Relaxed structures: GdVO4

In GdVO4, one Gd atom in 6 was replaced by Y or Lu. All runs used one cell of 36 atoms, in which the atoms and the lattice relaxed.

GdVO4 (I41/amd), spin-polarized, relaxed in r2SCANh (our DFT code):
{"group": "I4_1/amd", "origin": 2, "cell": {"a": 7.202, "c": 6.33}, "sites": [["Gd", "4a", 0, 0.25, 0.875], ["O", "16h", 0, 0.0681, 0.2038], ["V", "4b", 0, 0.25, 0.375]]}

Y substituting for Gd in GdVO4 (I41/amd), 1 in 6, spin-polarized, relaxed in PBEsol (our DFT code):
{"group": "I-4m2", "cell": {"a": 7.175, "c": 18.85}, "sites": [["Gd", "2d", 0, 0.5, 0.75], ["Gd", "4e", 0, 0, 0.3331], ["Gd", "4f", 0, 0.5, 0.0831], ["O", "8i", 0, 0.1824, 0.1077], ["O", "8i", 0, 0.1831, 0.7763], ["O", "8i", 0, 0.1832, 0.4423], ["O", "8i", 0, 0.3153, 0.9741], ["O", "8i", 0, 0.3168, 0.3077], ["O", "8i", 0, 0.3168, 0.641], ["V", "2b", 0, 0, 0.5], ["V", "2c", 0, 0.5, 0.25], ["V", "4e", 0, 0, 0.1658], ["V", "4f", 0, 0.5, 0.5832], ["Y", "2a", 0, 0, 0]]}

Y substituting for Gd in GdVO4 (I41/amd), 1 in 6, spin-polarized, relaxed in r2SCAN (VASP):
{"group": "I-4m2", "cell": {"a": 7.202, "c": 19.026}, "sites": [["Gd", "2d", 0, 0.5, 0.75], ["Gd", "4e", 0, 0, 0.3331], ["Gd", "4f", 0, 0.5, 0.0831], ["O", "8i", 0, 0.1821, 0.108], ["O", "8i", 0, 0.1828, 0.7766], ["O", "8i", 0, 0.183, 0.4426], ["O", "8i", 0, 0.3155, 0.9739], ["O", "8i", 0, 0.3171, 0.3074], ["O", "8i", 0, 0.3171, 0.6406], ["V", "2b", 0, 0, 0.5], ["V", "2c", 0, 0.5, 0.25], ["V", "4e", 0, 0, 0.1658], ["V", "4f", 0, 0.5, 0.5831], ["Y", "2a", 0, 0, 0]]}

Y substituting for Gd in GdVO4 (I41/amd), 1 in 6, spin-polarized, relaxed in r2SCANh (our DFT code):
{"group": "I-4m2", "cell": {"a": 7.188, "c": 18.961}, "sites": [["Gd", "2d", 0, 0.5, 0.75], ["Gd", "4e", 0, 0, 0.3331], ["Gd", "4f", 0, 0.5, 0.0831], ["O", "8i", 0, 0.1812, 0.1082], ["O", "8i", 0, 0.182, 0.7769], ["O", "8i", 0, 0.1821, 0.4429], ["O", "8i", 0, 0.3164, 0.9736], ["O", "8i", 0, 0.318, 0.3071], ["O", "8i", 0, 0.318, 0.6404], ["V", "2b", 0, 0, 0.5], ["V", "2c", 0, 0.5, 0.25], ["V", "4e", 0, 0, 0.1658], ["V", "4f", 0, 0.5, 0.5831], ["Y", "2a", 0, 0, 0]]}

Y substituting for Gd in GdVO4 (I41/amd), 1 in 6, spin-polarized, relaxed in HSE06 (our DFT code):
{"group": "I-4m2", "cell": {"a": 7.206, "c": 18.942}, "sites": [["Gd", "2a", 0, 0, 0], ["Gd", "4e", 0, 0, 0.333], ["Gd", "4f", 0, 0.5, 0.583], ["O", "8i", 0, 0.1812, 0.8903], ["O", "8i", 0, 0.1812, 0.557], ["O", "8i", 0, 0.1828, 0.2234], ["O", "8i", 0, 0.3188, 0.693], ["O", "8i", 0, 0.3189, 0.0271], ["O", "8i", 0, 0.3197, 0.3582], ["V", "2b", 0, 0, 0.5], ["V", "2d", 0, 0.5, 0.75], ["V", "4e", 0, 0, 0.1668], ["V", "4f", 0, 0.5, 0.0843], ["Y", "2c", 0, 0.5, 0.25]]}

Lu substituting for Gd in GdVO4 (I41/amd), 1 in 6, spin-polarized, relaxed in PBEsol (our DFT code):
{"group": "I-4m2", "cell": {"a": 7.158, "c": 18.816}, "sites": [["Gd", "2a", 0, 0, 0], ["Gd", "4e", 0, 0, 0.3328], ["Gd", "4f", 0, 0.5, 0.5827], ["Lu", "2c", 0, 0.5, 0.25], ["O", "8i", 0, 0.1833, 0.891], ["O", "8i", 0, 0.1834, 0.5578], ["O", "8i", 0, 0.1869, 0.2238], ["O", "8i", 0, 0.3165, 0.6922], ["O", "8i", 0, 0.3169, 0.0271], ["O", "8i", 0, 0.3179, 0.3561], ["V", "2b", 0, 0, 0.5], ["V", "2d", 0, 0.5, 0.75], ["V", "4e", 0, 0, 0.167], ["V", "4f", 0, 0.5, 0.0853]]}

Lu substituting for Gd in GdVO4 (I41/amd), 1 in 6, spin-polarized, relaxed in r2SCAN (VASP):
{"group": "I-4m2", "cell": {"a": 7.186, "c": 18.99}, "sites": [["Gd", "2d", 0, 0.5, 0.75], ["Gd", "4e", 0, 0, 0.3328], ["Gd", "4f", 0, 0.5, 0.0828], ["Lu", "2a", 0, 0, 0], ["O", "8i", 0, 0.1817, 0.1065], ["O", "8i", 0, 0.1829, 0.7774], ["O", "8i", 0, 0.1832, 0.4425], ["O", "8i", 0, 0.3134, 0.9736], ["O", "8i", 0, 0.3169, 0.3075], ["O", "8i", 0, 0.3169, 0.6406], ["V", "2b", 0, 0, 0.5], ["V", "2c", 0, 0.5, 0.25], ["V", "4e", 0, 0, 0.1647], ["V", "4f", 0, 0.5, 0.583]]}

Lu substituting for Gd in GdVO4 (I41/amd), 1 in 6, spin-polarized, relaxed in r2SCANh (our DFT code):
{"group": "I-4m2", "cell": {"a": 7.171, "c": 18.925}, "sites": [["Gd", "2a", 0, 0, 0], ["Gd", "4e", 0, 0, 0.3328], ["Gd", "4f", 0, 0.5, 0.5828], ["Lu", "2c", 0, 0.5, 0.25], ["O", "8i", 0, 0.1822, 0.8904], ["O", "8i", 0, 0.1822, 0.5572], ["O", "8i", 0, 0.1858, 0.2233], ["O", "8i", 0, 0.3177, 0.6928], ["O", "8i", 0, 0.318, 0.0277], ["O", "8i", 0, 0.3193, 0.3566], ["V", "2b", 0, 0, 0.5], ["V", "2d", 0, 0.5, 0.75], ["V", "4e", 0, 0, 0.167], ["V", "4f", 0, 0.5, 0.0854]]}

Lu substituting for Gd in GdVO4 (I41/amd), 1 in 6, spin-polarized, relaxed in HSE06 (our DFT code):
{"group": "I-4m2", "cell": {"a": 7.192, "c": 18.914}, "sites": [["Gd", "2a", 0, 0, 0], ["Gd", "4e", 0, 0, 0.3328], ["Gd", "4f", 0, 0.5, 0.5828], ["Lu", "2c", 0, 0.5, 0.25], ["O", "8i", 0, 0.1813, 0.8903], ["O", "8i", 0, 0.1814, 0.5571], ["O", "8i", 0, 0.1845, 0.2232], ["O", "8i", 0, 0.3186, 0.6929], ["O", "8i", 0, 0.3189, 0.0278], ["O", "8i", 0, 0.3199, 0.3569], ["V", "2b", 0, 0, 0.5], ["V", "2d", 0, 0.5, 0.75], ["V", "4e", 0, 0, 0.1669], ["V", "4f", 0, 0.5, 0.0853]]}
